Relaxed structures: NbIrCo2

In NbIrCo2, one Co atom in 16 was replaced by Mn, Fe or Ni. All runs used one cell of 32 atoms, in which the atoms and the lattice relaxed.

NbIrCo2 (P4/mmm), relaxed in HSE06:
{"group": "P4/mmm", "cell": {"a": 3.707, "c": 3.688}, "sites": [["Co", "2e", 0, 0.5, 0.5], ["Ir", "1c", 0.5, 0.5, 0], ["Nb", "1a", 0, 0, 0]]}

Mn substituting for Co in NbIrCo2 (P4/mmm), 1 in 16, spin-polarized, relaxed in PBEsol:
{"group": "Immm", "cell": {"a": 7.439, "b": 7.459, "c": 14.662}, "sites": [["Co", "2a", 0, 0, 0], ["Co", "2b", 0, 0.5, 0.5], ["Co", "2c", 0, 0, 0.5], ["Co", "4i", 0, 0, 0.2496], ["Co", "4j", 0, 0.5, 0.2501], ["Co", "8k", 0.25, 0.25, 0.25], ["Co", "8n", 0.2488, 0.2488, 0], ["Ir", "8m", 0.2491, 0.5, 0.1254], ["Ir", "8m", 0.2492, 0.5, 0.375], ["Mn", "2d", 0, 0.5, 0], ["Nb", "8l", 0, 0.2485, 0.1258], ["Nb", "8l", 0, 0.2499, 0.3752]]}

Mn substituting for Co in NbIrCo2 (P4/mmm), 1 in 16, spin-polarized, relaxed in r2SCAN (doubtful):
{"group": "Immm", "cell": {"a": 7.445, "b": 7.565, "c": 15.0}, "sites": [["Co", "2a", 0, 0, 0], ["Co", "2b", 0, 0.5, 0.5], ["Co", "2c", 0, 0, 0.5], ["Co", "4i", 0, 0, 0.2498], ["Co", "4j", 0, 0.5, 0.2497], ["Co", "8k", 0.25, 0.25, 0.25], ["Co", "8n", 0.2485, 0.2465, 0], ["Ir", "8m", 0.2465, 0.5, 0.3734], ["Ir", "8m", 0.2478, 0.5, 0.1267], ["Mn", "2d", 0, 0.5, 0], ["Nb", "8l", 0, 0.2425, 0.1304], ["Nb", "8l", 0, 0.2469, 0.3754]]}

Fe substituting for Co in NbIrCo2 (P4/mmm), 1 in 16, spin-polarized, relaxed in PBEsol:
{"group": "Immm", "cell": {"a": 7.444, "b": 7.452, "c": 14.629}, "sites": [["Co", "2a", 0, 0, 0], ["Co", "2b", 0, 0.5, 0.5], ["Co", "2c", 0, 0, 0.5], ["Co", "4i", 0, 0, 0.2498], ["Co", "4j", 0, 0.5, 0.2499], ["Co", "8k", 0.25, 0.25, 0.25], ["Co", "8n", 0.2498, 0.2509, 0.5], ["Fe", "2d", 0, 0.5, 0], ["Ir", "8m", 0.2493, 0.5, 0.1249], ["Ir", "8m", 0.2496, 0.5, 0.3749], ["Nb", "8l", 0, 0.2499, 0.1246], ["Nb", "8l", 0, 0.25, 0.3749]]}

Fe substituting for Co in NbIrCo2 (P4/mmm), 1 in 16, spin-polarized, relaxed in r2SCAN (doubtful):
{"group": "Immm", "cell": {"a": 7.497, "b": 7.532, "c": 14.863}, "sites": [["Co", "2a", 0, 0, 0], ["Co", "2b", 0, 0.5, 0.5], ["Co", "2c", 0, 0, 0.5], ["Co", "4i", 0, 0, 0.25], ["Co", "4j", 0, 0.5, 0.25], ["Co", "8k", 0.25, 0.25, 0.25], ["Co", "8n", 0.25, 0.2512, 0.5], ["Fe", "2d", 0, 0.5, 0], ["Ir", "8m", 0.2491, 0.5, 0.3748], ["Ir", "8m", 0.2496, 0.5, 0.1258], ["Nb", "8l", 0, 0.2473, 0.1268], ["Nb", "8l", 0, 0.2488, 0.3751]]}

Ni substituting for Co in NbIrCo2 (P4/mmm), 1 in 16, relaxed in PBEsol:
{"group": "Immm", "cell": {"a": 7.43, "b": 7.453, "c": 14.662}, "sites": [["Co", "2a", 0, 0, 0], ["Co", "2b", 0, 0.5, 0.5], ["Co", "2c", 0, 0, 0.5], ["Co", "4i", 0, 0, 0.2505], ["Co", "4j", 0, 0.5, 0.2498], ["Co", "8k", 0.25, 0.25, 0.25], ["Co", "8n", 0.2487, 0.2504, 0.5], ["Ir", "8m", 0.25, 0.5, 0.1249], ["Ir", "8m", 0.25, 0.5, 0.3749], ["Nb", "8l", 0, 0.2484, 0.126], ["Nb", "8l", 0, 0.2501, 0.375], ["Ni", "2d", 0, 0.5, 0]]}

Ni substituting for Co in NbIrCo2 (P4/mmm), 1 in 16, relaxed in r2SCAN:
{"group": "Immm", "cell": {"a": 7.449, "b": 7.477, "c": 14.778}, "sites": [["Co", "2b", 0, 0.5, 0.5], ["Co", "2c", 0, 0, 0.5], ["Co", "2d", 0, 0.5, 0], ["Co", "4i", 0, 0, 0.2498], ["Co", "4j", 0, 0.5, 0.2507], ["Co", "8k", 0.25, 0.25, 0.25], ["Co", "8n", 0.2486, 0.2496, 0.5], ["Ir", "8m", 0.2498, 0, 0.1249], ["Ir", "8m", 0.2499, 0, 0.3748], ["Nb", "8l", 0, 0.2499, 0.375], ["Nb", "8l", 0, 0.2518, 0.1259], ["Ni", "2a", 0, 0, 0]]}

Ni substituting for Co in NbIrCo2 (P4/mmm), 1 in 16, relaxed in HSE06:
{"group": "Immm", "cell": {"a": 7.406, "b": 7.435, "c": 14.746}, "sites": [["Co", "2a", 0, 0, 0], ["Co", "2b", 0, 0.5, 0.5], ["Co", "2c", 0, 0, 0.5], ["Co", "4i", 0, 0, 0.2511], ["Co", "4j", 0, 0.5, 0.2496], ["Co", "8k", 0.25, 0.25, 0.25], ["Co", "8n", 0.245, 0.2515, 0.5], ["Ir", "8m", 0.2491, 0.5, 0.1246], ["Ir", "8m", 0.2497, 0.5, 0.3747], ["Nb", "8l", 0, 0.2484, 0.1253], ["Nb", "8l", 0, 0.2501, 0.3747], ["Ni", "2d", 0, 0.5, 0]]}
